Ba2CaLa3Ge3Sn3 (C2)

This crystal was derived from CaLaGaSi (Amm2) by replacing Si by Sn, then replacing Ga by Ge, then replacing 66.7% of the Ca by Ba in an ordered pattern.

How was it computed?
The DFT code relaxed the cell in r2SCAN, with the DFT code's soft PAW datasets, plane waves to 500 eV, Gaussian smearing of 0.1 eV. That geometry also served for the hybrid HSE06. A copy was also relaxed with PBEsol.

Computing times, on virtual CPUs of a shared AMD EPYC server
Method | k-points | One run
r2SCAN | 5×4×4 | 2.6 min on 1 CPU
PBEsol | 5×4×4 | 1.8 min on 1 CPU
r2SCAN+D3(BJ) | 5×4×4 | 93 s on 1 CPU
HSE06 | 5×4×4 | 3.9 min on 6 CPUs
HSE03 | 5×4×4 | 3 min on 6 CPUs
One run is the wall time to compute the 12-atom cell from scratch, at fixed geometry with those k-points, plus any analysis of its bands, orbitals and charges, which differs between methods.

HSE06 tends to make a metal's bands too wide and its moments too large, so a GGA is often nearer to measurement. The density of states is a broadened average over interpolated bands, and can be 20% or more from the value at the Fermi level itself.

Where are the atoms?
data_Ba2CaLa3Ge3Sn3
_symmetry_space_group_name_H-M 'C2'
_symmetry_Int_Tables_number 5
_cell_length_a 9.943
_cell_length_b 11.916
_cell_length_c 6.514
_cell_angle_alpha 90
_cell_angle_beta 102.36
_cell_angle_gamma 90
loop_
_atom_site_label
_atom_site_fract_x
_atom_site_fract_y
_atom_site_fract_z
Sn1 0.1624 0.1239 0.8322
Sn2 0 0.6077 0.5
Ba1 0.336 0.3364 0.1713
Ca1 0 0.3268 0.5
Ge1 0 0.2764 0
Ge2 0.325 0.2685 0.6608
La1 0 0.5541 0
La2 0.169 0.0578 0.3341

What does the calculation predict?
Property | r2SCAN | HSE06 | PBEsol
Formation energy (eV/atom) | −0.749 | n/a | −0.692
Volume per atom (Å³) | 31.41 | n/a | 30.09
Density of states within 0.4 eV of E_F (states/eV per atom) | 0.68 | 0.58 | 0.72

It has no band gap in r2SCAN. It has none in HSE06 or HSE03 either.

What is known of its stability?
At 0 K, the machine-learned potential SevenNet-0 finds no imaginary vibration in a supercell of 24 atoms. Its r2SCAN energy of mixing from CaLaGeSn and BaLaGeSn in the Amm2 structure is +14 meV/atom.